Orthorhombic SrScCuTe3 from first principles

The starting structure is a calculated one, made by putting other elements into a structure from the Materials Project or the Crystallography Open Database and relaxing it with the learned potential PET-OMat.

Method
The geometry is from HSE06 (our DFT code, 420 eV cutoff) under symmetry constraints. Values from r2SCAN (our DFT code) and the machine-learned potential SevenNet-l3i5 follow a separate relaxation.

Computing times, on virtual CPUs of a shared AMD EPYC server
Method | k-points | One run
HSE06 (our DFT code) | 7×7×3 | 68 s on 12 CPUs
r2SCAN (our DFT code) | 7×7×3 | 85 s on 2 CPUs
r2SCAN+rVV10 (our DFT code) | 7×7×3 | 44 s on 2 CPUs
SevenNet-l3i5 | n/a | under 1 s on 1 CPU
One run is the wall time to compute the 12-atom cell from scratch, at fixed geometry with those k-points, plus any analysis of its bands, orbitals and charges, which differs between methods.

Spin-orbit coupling is left out of the properties listed below, though the crystal holds Te.

Structure
data_SrScCuTe3
_symmetry_space_group_name_H-M 'Cmcm'
_symmetry_Int_Tables_number 63
_cell_length_a 4.261
_cell_length_b 14.363
_cell_length_c 10.957
_cell_angle_alpha 90
_cell_angle_beta 90
_cell_angle_gamma 90
loop_
_atom_site_label
_atom_site_fract_x
_atom_site_fract_y
_atom_site_fract_z
Sc1 0 0 0
Cu1 0 0.4697 0.25
Sr1 0 0.2431 0.75
Te1 0 0.0772 0.25
Te2 0 0.3641 0.0547

Properties
Band gap (eV): HSE06 gives 0.98, r2SCAN gives 0.52
Formation energy (eV/atom): HSE06 gives −1.329, r2SCAN gives −1.311, SevenNet-l3i5 gives −1.118
Volume per atom (Å³): HSE06 gives 27.94, r2SCAN gives 28.05, SevenNet-l3i5 gives 28.35
Bulk modulus (GPa): SevenNet-l3i5 gives 37
Harmonic-mean electron mass (m_e): r2SCAN gives 0.625
Harmonic-mean hole mass (m_e): r2SCAN gives 0.31

In HSE06 the gap is indirect. PBEsol in our DFT code disagrees on the band gap, giving 0.12 eV. Local-orbital WC in the program SIESTA disagrees on the band gap, giving 0.26 eV.

Stability
At 0 K, PBEsol in our DFT code finds no imaginary vibration at the zone centre, though SevenNet-l3i5 finds a vibration that is very soft or unstable.